Relaxed structures: WS2

One point defect at a time was put into WS2: S vacancy (site 2 of 2); S-on-W antisite; S interstitial. The perfect cell has 36 atoms. Its lattice was held, and the atoms relaxed.

A neutral S vacancy (site 2 of 2) in WS2 (R3m), 36-atom cell, relaxed in PBE+D3(BJ):
35
Lattice="-1.5787 6.3803 6.0413 6.3149 1.823 -6.0413 -3.1574 7.2918 -6.0413" pbc="T T T"
S 3.166 5.449 -7.628
S 1.58 8.203 -7.609
W 4.796 4.589 -6.096
W 3.182 7.277 -6.055
W 1.591 4.559 -6.027
W -0.004 7.302 -6.038
W 1.568 10.024 -6.038
S 4.77 2.793 -4.491
S 0.004 5.483 -4.461
S 3.24 5.467 -4.488
S 1.592 8.195 -4.476
S -1.618 8.272 -4.496
S -0.079 10.937 -4.496
S 3.147 10.928 -4.461
S 1.556 13.685 -4.484
S -0.004 3.648 -1.663
S 1.587 0.929 -1.592
S 3.146 3.63 -1.592
S -1.558 6.383 -1.587
S 1.559 6.385 -1.589
S 4.744 6.376 -1.571
S -3.154 9.116 -1.559
S -0.001 9.116 -1.554
S 3.144 9.129 -1.589
S -1.578 11.846 -1.559
W 1.516 2.771 -0.059
W 0.003 5.401 -0.054
W -0.004 0.025 -0.019
W 3.134 5.46 -0.019
W -1.574 8.192 0.014
W 1.579 8.203 0.007
W -3.157 10.938 0.017
S 1.545 6.322 1.55
S -1.536 6.31 1.553
S 0.007 9.111 1.583

A neutral S-on-W antisite in WS2 (R3m), 36-atom cell, relaxed in PBE+D3(BJ):
36
Lattice="-1.5787 6.3803 6.0413 6.3149 1.823 -6.0413 -3.1574 7.2918 -6.0413" pbc="T T T"
S 3.167 5.484 -7.641
S 1.59 8.197 -7.647
W 1.616 4.594 -6.054
W 0.012 7.345 -6.054
W 3.158 7.292 -6.052
W 1.539 9.989 -6.054
W 4.72 4.577 -6.048
S 4.697 2.76 -4.476
S 0.031 5.541 -4.484
S 3.165 5.485 -4.462
S -1.608 8.2 -4.494
S 1.587 8.199 -4.464
S 3.111 10.875 -4.484
S -0.012 10.964 -4.494
S 1.527 13.702 -4.529
S 1.551 0.91 -1.573
S -0.01 3.652 -1.584
S 3.145 3.67 -1.573
S -1.587 6.364 -1.599
S 1.529 6.403 -1.587
S 4.678 6.414 -1.551
S -3.206 9.048 -1.586
S -0.024 9.129 -1.594
S 3.113 9.146 -1.587
S -1.545 11.925 -1.586
W 1.566 2.742 -0.012
W -0.025 5.473 -0.007
W 3.122 5.519 -0.015
W -1.592 8.153 -0.012
W 1.546 8.222 -0.009
W 4.675 8.209 -0.015
S -2.526 10.573 -0.013
S -0.008 3.65 1.565
S -1.589 6.366 1.579
S 1.537 6.402 1.565
S -0.026 9.129 1.569

A neutral S interstitial in WS2 (R3m), 36-atom cell, relaxed in PBE+D3(BJ):
37
Lattice="-1.5787 6.3803 6.0413 6.3149 1.823 -6.0413 -3.1574 7.2918 -6.0413" pbc="T T T"
S 3.13 5.436 -7.62
S 1.609 8.191 -7.645
W 3.194 7.272 -6.067
W 1.581 10.022 -6.069
W 4.704 4.518 -6.049
W 1.548 4.556 -6.015
W 0.092 7.279 -6.032
S 4.527 2.698 -4.519
S 3.154 5.461 -4.471
S 1.708 8.196 -4.487
S 3.136 10.934 -4.462
S 0.026 11.018 -4.519
S 1.443 13.541 -4.522
S -0.018 5.486 -4.441
S -0.899 8.574 -4.28
S -2.579 7.677 -3.79
S -0.025 3.596 -1.593
S 3.155 3.594 -1.648
S -1.54 6.344 -1.553
S 1.507 6.349 -1.645
S 4.738 6.358 -1.619
S 3.089 9.094 -1.607
S -1.592 11.848 -1.565
S -0.06 9.148 -1.547
S -3.166 9.179 -1.525
S 1.533 0.85 -1.442
W 3.117 5.431 -0.111
W 1.483 8.173 -0.053
W 1.607 2.767 -0.018
W -0.009 5.414 -0.003
W 4.568 8.116 0.01
W -1.603 8.19 0.008
W -3.18 10.963 0.035
S 1.56 6.344 1.523
S -0.008 3.582 1.561
S -1.562 6.352 1.575
S -0.043 9.091 1.582
